Relaxed structures: SnSe

Films of SnSe with (001) faces were cut to different thicknesses. Each has the bulk's composition, and bare surfaces. The in-plane lattice was held at the bulk's, and all atoms relaxed.

The (001) surface of SnSe (Fm-3m), 6.0 Å film, relaxed in r2SCAN (GPAW):
4
Lattice="4.2483 0 0 0 4.2483 0 0 0 16.0077" pbc="T T F"
Sn 2.124 2.124 6.572
Se 0 0 6.752
Se 2.124 2.124 9.255
Sn 0 0 9.436

The (001) surface of SnSe (Fm-3m), 9.0 Å film, relaxed in r2SCAN (GPAW):
6
Lattice="4.2483 0 0 0 4.2483 0 0 0 19.0154" pbc="T T F"
Se 0 0 6.606
Sn 2.124 2.124 6.618
Sn 0 0 9.508
Se 2.124 2.124 9.508
Se 0 0 12.409
Sn 2.124 2.124 12.397

The (001) surface of SnSe (Fm-3m), 12.0 Å film, relaxed in r2SCAN (GPAW):
8
Lattice="4.2483 0 0 0 4.2483 0 0 0 22.0231" pbc="T T F"
Sn 2.124 2.124 6.437
Se 0 0 6.54
Se 2.124 2.124 9.147
Sn 0 0 9.253
Sn 2.124 2.124 12.77
Se 0 0 12.876
Se 2.124 2.124 15.483
Sn 0 0 15.586
